Sc4Ru3Ga (R-3m)

The starting structure is a calculated one from the Alexandria database (agm005921209).

Our DFT code relaxed the cell in r2SCAN, with our DFT code's soft PAW datasets, plane waves to 500 eV, Gaussian smearing of 0.1 eV. A copy was also relaxed with PBEsol (our DFT code) and the machine-learned potential SevenNet-l3i5.

Computing times, on virtual CPUs of a shared AMD EPYC server
Method | k-points | One run
r2SCAN (our DFT code) | 9×9×9 | 60 s on 2 CPUs
r2SCAN (VASP) | 9×9×9 | not given
PBEsol (our DFT code) | 9×9×9 | 53 s on 1 CPU
rMS-RPBEl (VASP) | 9×9×9 | not given
r2SCAN+SOC (our DFT code) | 9×9×9 | 2.2 min on 2 CPUs
HSE06 (our DFT code) | 9×9×9 | 64 s on 16 CPUs
HSEsol (our DFT code) | 9×9×9 | 80 s on 16 CPUs
SevenNet-l3i5 | n/a | under 1 s on 1 CPU
One run is the wall time to compute the 8-atom cell from scratch, at fixed geometry with those k-points, plus any analysis of its bands, orbitals and charges, which differs between methods.

The density of states is a broadened average over interpolated bands, and can be 20% or more from the value at the Fermi level itself.

The crystal is trigonal (R-3m). Its primitive cell in POSCAR format:
Sc4Ru3Ga
1.0
2.2802 3.9494 0
-2.2802 3.9494 0
0 -2.6329 7.4511
Sc Ga Ru
4 1 3
Direct
0.1207 0.1207 0.362
0.8793 0.8793 0.638
0.3717 0.3717 0.1151
0.6283 0.6283 0.8849
0.5 0.5 0.5
0 0 0
0.2479 0.2479 0.7438
0.7521 0.7521 0.2562

Formation energy (eV/atom): r2SCAN gives −0.674, PBEsol gives −0.597, SevenNet-l3i5 gives −0.607
Volume per atom (Å³): r2SCAN gives 16.77, PBEsol gives 16.34, SevenNet-l3i5 gives 17.02
Bulk modulus (GPa): PBEsol gives 139, SevenNet-l3i5 gives 130
Density of states at E_F (states/eV per atom): r2SCAN gives 0.48, PBEsol gives 0.47
Shear modulus (GPa): PBEsol gives 52, SevenNet-l3i5 gives 28
Debye temperature from elasticity (K): PBEsol gives 359, SevenNet-l3i5 gives 266
Highest phonon at Γ (cm⁻¹): PBEsol gives 270, SevenNet-l3i5 gives 225

It has no band gap in r2SCAN, and the states at the Fermi level are mainly Sc d and Ru d. It has none in HSE06 or HSEsol either.

At 0 K, PBEsol finds no imaginary vibration at the zone centre.